Relaxed structures: NbAs2

In NbAs2, one Nb atom in 16 was replaced by V or Zr. All runs used one cell of 48 atoms, in which the atoms and the lattice relaxed.

NbAs2 (C2/m), relaxed in HISS+SOC:
{"group": "C2/m", "cell": {"a": 9.295, "b": 3.376, "c": 7.765, "beta": 119.52}, "sites": [["As", "4i", 0.095, 0.5, 0.8942], ["As", "4i", 0.1396, 0, 0.5279], ["Nb", "4i", 0.1573, 0, 0.1966]]}

V substituting for Nb in NbAs2 (C2/m), 1 in 16, relaxed in r2SCAN:
48
Lattice="9.3548 0 -0.0215 3.8411 6.8241 -6.8093 -3.8411 6.8241 6.8093" pbc="T T T"
As 7.187 6.824 -6.101
V 4.559 6.824 -5.466
As 5.377 5.172 -3.657
As 5.377 8.476 -3.657
As 10.078 6.824 -3.628
As 3.159 6.824 -3.26
As 3.123 3.411 -3.211
As 7.796 5.122 -3.225
As 7.796 8.526 -3.225
As 3.123 10.237 -3.211
Nb 8.63 3.407 -1.354
Nb 3.962 5.123 -1.363
Nb 8.638 6.824 -1.361
Nb 3.962 8.525 -1.363
Nb 8.63 10.242 -1.354
Nb 3.949 1.704 -1.342
Nb 3.949 11.944 -1.342
As 1.289 1.669 -0.676
As 5.971 3.412 -0.732
As 1.295 5.114 -0.724
As 5.975 6.824 -0.731
As 1.295 8.534 -0.724
As 5.971 10.236 -0.732
As 1.289 11.979 -0.676
As 8.091 1.68 0.725
As 3.387 3.417 0.707
As 8.064 5.117 0.699
As 3.386 6.824 0.697
As 8.064 8.532 0.699
As 3.387 10.231 0.707
As 8.091 11.968 0.725
Nb 5.402 1.703 1.328
Nb 0.724 3.408 1.335
Nb 5.398 5.119 1.326
Nb 0.722 6.824 1.335
Nb 5.398 8.529 1.326
Nb 0.724 10.24 1.335
Nb 5.402 11.945 1.328
As 6.227 3.416 3.192
As 1.551 5.116 3.201
As 6.222 6.824 3.195
As 1.551 8.532 3.201
As 6.227 10.232 3.192
As 3.962 5.125 3.595
As -0.721 6.824 3.599
As 3.962 8.523 3.595
Nb 4.797 6.824 5.474
As 2.116 6.824 6.08

V substituting for Nb in NbAs2 (C2/m), 1 in 16, relaxed in PBEsol:
48
Lattice="9.3067 0 -0.0062 3.8104 6.7228 -6.7492 -3.8104 6.7228 6.7492" pbc="T T T"
As 7.128 6.723 -6.018
V 4.523 6.723 -5.424
As 5.338 5.096 -3.619
As 10.012 6.723 -3.579
As 5.338 8.35 -3.619
As 3.109 3.361 -3.184
As 7.757 5.044 -3.187
As 3.14 6.723 -3.234
As 7.757 8.402 -3.187
As 3.109 10.085 -3.184
Nb 3.928 1.679 -1.318
Nb 8.586 3.355 -1.321
Nb 3.942 5.048 -1.341
Nb 8.593 6.723 -1.328
Nb 3.942 8.398 -1.341
Nb 8.586 10.091 -1.321
Nb 3.928 11.766 -1.318
As 1.291 1.644 -0.688
As 5.949 3.361 -0.739
As 1.297 5.039 -0.738
As 5.953 6.723 -0.738
As 1.297 8.407 -0.738
As 5.949 10.084 -0.739
As 1.291 11.801 -0.688
As 3.362 3.367 0.728
As 8.014 5.041 0.729
As 3.359 6.723 0.718
As 8.014 8.405 0.729
As 3.362 10.079 0.728
As 8.042 1.653 0.757
As 8.042 11.792 0.757
Nb 5.374 1.678 1.318
Nb 0.721 3.358 1.319
Nb 5.37 5.043 1.316
Nb 0.719 6.723 1.319
Nb 5.37 8.403 1.316
Nb 0.721 10.087 1.319
Nb 5.374 11.768 1.318
As 6.193 3.365 3.179
As 1.542 5.04 3.18
As 6.189 6.723 3.181
As 1.542 8.406 3.18
As 6.193 10.081 3.179
As 3.954 5.05 3.571
As -0.705 6.723 3.568
As 3.954 8.396 3.571
Nb 4.782 6.723 5.446
As 2.126 6.723 6.013

V substituting for Nb in NbAs2 (C2/m), 1 in 16, relaxed in HSE06:
48
Lattice="9.3137 0 -0.0084 3.8148 6.744 -6.7645 -3.8148 6.744 6.7645" pbc="T T T"
As 7.14 6.744 -6.041
V 4.515 6.744 -5.429
As 5.349 5.111 -3.627
As 10.029 6.744 -3.585
As 5.349 8.377 -3.627
As 3.105 3.37 -3.194
As 7.757 5.061 -3.202
As 3.139 6.744 -3.246
As 7.757 8.427 -3.202
As 3.105 10.118 -3.194
Nb 3.938 1.684 -1.32
Nb 8.6 3.365 -1.331
Nb 3.952 5.064 -1.345
Nb 8.607 6.744 -1.339
Nb 3.952 8.424 -1.345
Nb 8.6 10.123 -1.331
Nb 3.938 11.804 -1.32
As 1.289 1.649 -0.678
As 5.951 3.372 -0.73
As 1.294 5.054 -0.731
As 5.955 6.744 -0.731
As 1.294 8.434 -0.731
As 5.951 10.116 -0.73
As 1.289 11.839 -0.678
As 8.054 1.656 0.749
As 3.367 3.378 0.719
As 8.023 5.057 0.717
As 3.364 6.744 0.708
As 8.023 8.431 0.717
As 3.367 10.11 0.719
As 8.054 11.832 0.749
Nb 5.372 1.682 1.32
Nb 0.713 3.371 1.325
Nb 5.367 5.06 1.318
Nb 0.712 6.744 1.325
Nb 5.367 8.428 1.318
Nb 0.713 10.118 1.325
Nb 5.372 11.806 1.32
As 6.203 3.377 3.189
As 1.547 5.056 3.19
As 6.202 6.744 3.191
As 1.547 8.432 3.19
As 6.203 10.111 3.189
As 3.949 5.067 3.573
As -0.711 6.744 3.572
As 3.949 8.421 3.573
Nb 4.795 6.744 5.451
As 2.124 6.744 6.036

V substituting for Nb in NbAs2 (C2/m), 1 in 16, relaxed in HISS+SOC:
48
Lattice="9.2751 0 -0.0203 3.8077 6.7403 -6.7416 -3.8077 6.7403 6.7416" pbc="T T T"
As 7.117 6.74 -6.027
V 4.512 6.74 -5.41
As 5.335 5.109 -3.619
As 10.002 6.74 -3.584
As 5.335 8.372 -3.619
As 3.088 3.367 -3.187
As 7.723 5.06 -3.202
As 3.128 6.74 -3.239
As 7.723 8.421 -3.202
As 3.088 10.114 -3.187
Nb 3.92 1.682 -1.322
Nb 8.561 3.363 -1.339
Nb 3.934 5.06 -1.348
Nb 8.57 6.74 -1.348
Nb 3.934 8.421 -1.348
Nb 8.561 10.117 -1.339
Nb 3.92 11.798 -1.322
As 1.283 1.645 -0.668
As 5.926 3.37 -0.731
As 1.289 5.051 -0.725
As 5.93 6.74 -0.732
As 1.289 8.429 -0.725
As 5.926 10.111 -0.731
As 1.283 11.835 -0.668
As 8.024 1.654 0.732
As 3.353 3.376 0.707
As 7.99 5.054 0.698
As 3.351 6.74 0.695
As 7.99 8.427 0.698
As 3.353 10.104 0.707
As 8.024 11.826 0.732
Nb 5.353 1.681 1.312
Nb 0.712 3.37 1.321
Nb 5.347 5.057 1.309
Nb 0.71 6.74 1.32
Nb 5.347 8.424 1.309
Nb 0.712 10.111 1.321
Nb 5.353 11.799 1.312
As 6.18 3.376 3.17
As 1.544 5.055 3.179
As 6.177 6.74 3.172
As 1.544 8.426 3.179
As 6.18 10.105 3.17
As 3.921 5.064 3.55
As -0.721 6.74 3.556
As 3.921 8.417 3.55
Nb 4.761 6.74 5.419
As 2.106 6.74 6.013

Zr substituting for Nb in NbAs2 (C2/m), 1 in 16, relaxed in r2SCAN:
48
Lattice="9.3876 0 -0.0238 3.8562 6.8358 -6.8657 -3.8562 6.8358 6.8657" pbc="T T T"
As 7.291 6.836 -6.155
Zr 4.594 6.836 -5.509
As 5.416 5.095 -3.587
As 10.091 6.836 -3.637
As 5.416 8.576 -3.587
As 7.83 5.122 -3.25
As 7.83 8.549 -3.25
As 3.149 3.419 -3.246
As 3.106 6.836 -3.2
As 3.149 10.253 -3.246
Nb 3.978 1.709 -1.358
Nb 8.674 3.43 -1.376
Nb 8.66 6.836 -1.362
Nb 8.674 10.242 -1.376
Nb 3.978 11.963 -1.358
Nb 3.967 5.125 -1.34
Nb 3.967 8.547 -1.34
As 1.294 1.748 -0.766
As 1.294 11.924 -0.766
As 5.994 3.416 -0.727
As 1.294 5.132 -0.723
As 5.984 6.836 -0.732
As 1.294 8.54 -0.723
As 5.994 10.256 -0.727
As 8.065 1.737 0.659
As 3.395 3.414 0.714
As 8.086 5.129 0.693
As 3.397 6.836 0.726
As 8.086 8.543 0.693
As 3.395 10.258 0.714
As 8.065 11.934 0.659
Nb 5.411 1.713 1.326
Nb 0.715 3.43 1.339
Nb 5.413 5.127 1.331
Nb 0.718 6.836 1.342
Nb 5.413 8.544 1.331
Nb 0.715 10.242 1.339
Nb 5.411 11.958 1.326
As 6.256 3.409 3.214
As 1.556 5.123 3.234
As 6.257 6.836 3.218
As 1.556 8.549 3.234
As 6.256 10.263 3.214
As 3.981 5.123 3.608
As -0.708 6.836 3.621
As 3.981 8.548 3.608
Nb 4.815 6.836 5.488
As 2.149 6.836 6.138

Zr substituting for Nb in NbAs2 (C2/m), 1 in 16, relaxed in PBEsol:
48
Lattice="9.3405 0 -0.01 3.827 6.7311 -6.8046 -3.827 6.7311 6.8046" pbc="T T T"
As 7.233 6.731 -6.072
Zr 4.561 6.731 -5.47
As 10.032 6.731 -3.592
As 5.376 5.02 -3.55
As 5.376 8.442 -3.55
As 3.135 3.366 -3.216
As 7.792 5.045 -3.216
As 3.097 6.731 -3.174
As 7.792 8.417 -3.216
As 3.135 10.096 -3.216
Nb 3.957 1.682 -1.334
Nb 8.628 3.377 -1.347
Nb 3.946 5.045 -1.316
Nb 8.615 6.731 -1.333
Nb 3.946 8.417 -1.316
Nb 8.628 10.085 -1.347
Nb 3.957 11.78 -1.334
As 1.298 1.719 -0.779
As 1.298 11.743 -0.779
As 5.973 3.364 -0.735
As 1.297 5.053 -0.737
As 5.963 6.731 -0.739
As 1.297 8.409 -0.737
As 5.973 10.098 -0.735
As 8.017 1.709 0.688
As 3.368 3.36 0.736
As 8.036 5.049 0.72
As 3.37 6.731 0.746
As 8.036 8.413 0.72
As 3.368 10.102 0.736
As 8.017 11.754 0.688
Nb 5.386 1.687 1.318
Nb 0.713 3.376 1.323
Nb 5.387 5.049 1.322
Nb 0.716 6.731 1.326
Nb 5.387 8.414 1.322
Nb 0.713 10.086 1.323
Nb 5.386 11.776 1.318
As 6.222 3.357 3.199
As 1.546 5.045 3.212
As 6.223 6.731 3.203
As 1.546 8.418 3.212
As 6.222 10.105 3.199
As 3.972 5.044 3.582
As -0.693 6.731 3.589
As 3.972 8.418 3.582
Nb 4.8 6.731 5.457
As 2.156 6.731 6.072
